Relaxed structures: Sn3SiO8

One point defect at a time was put into Sn3SiO8: O vacancy (next to 3 Sn); O interstitial. The perfect cell has 24 atoms. Its lattice was held, and the atoms relaxed.

A neutral O vacancy (next to 3 Sn) in Sn3SiO8 (Cmmm), 24-atom cell, relaxed in PBEsol (VASP):
{"group": "Imm2", "cell": {"a": 6.546, "b": 12.368, "c": 6.533}, "sites": [["O", "2a", 0, 0, 0.7014], ["O", "2b", 0, 0.5, 0.3089], ["O", "2b", 0, 0.5, 0.6917], ["O", "4d", 0, 0.2468, 0.7151], ["O", "4d", 0, 0.2497, 0.2791], ["O", "8e", 0.1827, 0.3616, 0.9957], ["O", "8e", 0.184, 0.1397, 0.002], ["Si", "4d", 0, 0.2494, 0.9956], ["Sn", "2a", 0, 0, 0.0284], ["Sn", "2b", 0, 0.5, 0.0014], ["Sn", "4d", 0, 0.1259, 0.495], ["Sn", "4d", 0, 0.3683, 0.5]]}

A neutral O interstitial in Sn3SiO8 (Cmmm), 24-atom cell, relaxed in PBEsol (VASP):
25
Lattice="0 6.5329 0 -6.5459 0 0 3.2729 -3.2664 6.1838" pbc="T T T"
Sn -6.339 6.469 0.06
Sn -3.156 0.081 1.532
O -4.36 3.23 1.592
Sn 0.128 3.202 1.558
O -1.965 3.28 1.582
O -1.105 0.05 1.677
O -5.25 0.04 1.77
O -3.116 -1.37 2.943
Si -3.144 3.303 2.906
O -3.201 1.472 3.041
O -0.04 4.692 3.002
Si 0.042 -0.013 3.055
O 0.052 1.861 3.083
O 2.06 3.661 3.997
O -1.142 0 4.384
O 1.262 -0.022 4.414
O -2.117 3.297 4.377
Sn -3.215 -0.016 4.504
Sn -0.087 3.302 4.523
O 1.902 2.654 5.059
O 0.009 -1.962 6.098
O -3.213 -1.318 6.103
Sn 0.046 0.07 6.079
O -3.019 1.173 6.164
O -0.305 2.061 6.166
